Crystal record: SrPdIn (P-6m2)

The starting structure is a calculated one from the Alexandria database (agm001272035).

How was it computed?
r2SCAN: meta-GGA DFT (our DFT code), gave the structure
PBEsol: plane-wave DFT (our DFT code), relaxed for itself

Computing times, on virtual CPUs of a shared Intel Xeon server
Method | k-points | One run
r2SCAN (our DFT code) | 9×9×8 | 68 s on 1 CPU
r2SCAN (VASP) | 9×9×8 | not given
PBEsol (our DFT code) | 9×9×8 | 48 s on 1 CPU
r2SCAN+SOC (our DFT code) | 9×9×8 | 81 s on 1 CPU
HSE06 (our DFT code) | 7×7×7 | 97 s on 2 CPUs
One run is the wall time to compute the 3-atom cell from scratch, at fixed geometry with those k-points, plus any analysis of its bands, orbitals and charges, which differs between methods.

The plasma energy is the unscreened one, from the bands' slopes on the Fermi surface, which was sampled on a fine grid of its own, and not on the k-mesh. It is not the plasmon's energy, which is shifted by transitions between bands. Among metals that have been measured, Drude fits to optical data mostly come within 10% of such values for simple and noble metals. They are up to about 40% lower for transition metals and their compounds, and lower still for strongly correlated ones. The mean over directions is a root mean square. The product ρλ of resistivity and mean free path follows from the Fermi surface alone, which was sampled on a fine grid of its own, and not on the k-mesh. It assumes one mean free path λ for all electrons, and gives neither ρ nor λ by itself. The smaller it is, the less resistivity a thin film's or wire's surfaces add. As a guide to real films it is rough: among metals that have been measured, fits to resistivity against thickness match it for some, and are larger for most, at times tenfold. The mean over directions is a harmonic one.

Where are the atoms?
Hexagonal, P-6m2 (No. 187), with a = 4.638 Å, c = 4.421 Å
Sr 1a (0, 0, 0)
Pd 1d (1/3, 2/3, 1/2)
In 1f (2/3, 1/3, 1/2)

What does the calculation predict?
Method | Formation energy (eV/atom) | Volume per atom (Å³) | Drude plasma energy (mean over directions), in eV | Resistivity times mean free path, ρλ (mean over directions), in 10⁻¹⁶ Ω m²
r2SCAN | −0.633 | 27.45 | 5.48 | 12.7
PBEsol | −0.541 | 26.40 | 5.35 | 12.2

It has no band gap in r2SCAN. It has none in HSE06 either. BLYP in the program VASP disagrees on the volume per atom, giving 29.68 Å³.

What is known of its stability?
At 0 K, PBEsol finds an imaginary vibration in a supercell of 648 atoms, which may only come from too few k-points.